Relaxed structures: In

The outermost plane of In on both faces of a (111) film of In was replaced by Mg, Sr or Pb. The film has 9 atoms in its cell. They relaxed, at the in-plane lattice that an earlier step gave it.

A (111) film of In, about 10 Å thick, relaxed in PBE (VASP):
9
Lattice="5.3951 0 0 -2.6975 4.6723 0 0 0 21.7803" pbc="T T F"
In -1.349 3.894 7.015
In 4.046 0.779 7.484
In 1.349 2.336 8.447
In -1.349 3.894 10.135
In 4.046 0.779 10.89
In 1.349 2.336 11.646
In -1.349 3.894 13.333
In 4.046 0.779 14.296
In 1.349 2.336 14.765

A (111) film of In, about 10 Å thick, with Mg for the outermost In, relaxed in PBE (VASP):
9
Lattice="5.3951 0 0 -2.6975 4.6723 0 0 0 20.7618" pbc="T T F"
In 1.349 2.336 6.562
In 4.046 0.779 7.126
Mg -1.349 3.894 8.024
In 1.349 2.336 9.648
In 4.046 0.779 10.381
In -1.349 3.894 11.114
Mg 1.349 2.336 12.738
In 4.046 0.779 13.636
In -1.349 3.894 14.2

A (111) film of In, about 10 Å thick, with Sr for the outermost In, relaxed in PBE (VASP):
9
Lattice="5.3951 0 0 -2.6975 4.6723 0 0 0 20.7618" pbc="T T F"
Sr -1.349 3.894 5.974
In 4.046 0.779 7.267
In 1.349 2.336 8.034
In -1.349 3.894 9.421
In 4.046 0.779 10.381
In 1.349 2.336 11.341
In -1.349 3.894 12.728
In 4.046 0.779 13.495
Sr 1.349 2.336 14.788

A (111) film of In, about 10 Å thick, with Pb for the outermost In, relaxed in PBE (VASP):
9
Lattice="5.3951 0 0 -2.6975 4.6723 0 0 0 20.7618" pbc="T T F"
Pb -1.349 3.894 6.507
In 4.046 0.779 7.237
In 1.349 2.336 7.871
In -1.349 3.894 9.648
In 4.046 0.779 10.381
In 1.349 2.336 11.114
In -1.349 3.894 12.891
In 4.046 0.779 13.525
Pb 1.349 2.336 14.254
